Trigonal Sn2Se3Te from first principles

This crystal was modelled from Pt2Se3Te (P-3m1; itself made from PtSe2 by substitution) by replacing Pt by Sn.

We optimised the atoms and lattice with plane-wave r2SCAN+D3(BJ) in VASP, keeping the symmetry. For comparison we relaxed it with PBE+D3(BJ) (VASP).

Computing times, on virtual CPUs of a shared server
Method | k-points | One run
r2SCAN+D3(BJ) (VASP) | 10×10×2 | 3.2 min on 6 CPUs
PBE+D3(BJ) (VASP) | 10×10×2 | 3.4 min on 2 CPUs
r2SCAN (VASP) | 10×10×2 | 20 min on 2 CPUs
One run is the wall time to compute the 12-atom cell from scratch, at fixed geometry with those k-points, plus any analysis of its bands, orbitals and charges, which differs between methods.

The cell's proportions changed by 24% as it relaxed. The density of states is a broadened average over interpolated bands, and can be 20% or more from the value at the Fermi level itself.

Property | r2SCAN+D3(BJ) | PBE+D3(BJ)
Formation energy (eV/atom) | −0.348 | −0.293
Volume per atom (Å³) | 27.77 | 26.69
Density of states within 0.4 eV of E_F (states/eV per atom) | 0.16 | 0.27

It has no band gap in r2SCAN+D3(BJ), and the states at the Fermi level are mainly Te p and Sn s.

The crystal is trigonal, P-3m1 (No. 164), with a = 3.890 Å, c = 25.426 Å. Its sites are Se 2d (2/3, 1/3, 0.1798), 2d (1/3, 2/3, 0.0611), 2d (1/3, 2/3, 0.3024); Te 2d (2/3, 1/3, 0.4277); Sn 1a (0, 0, 0), 2c (0, 0, 0.2408), 1b (0, 0, 1/2).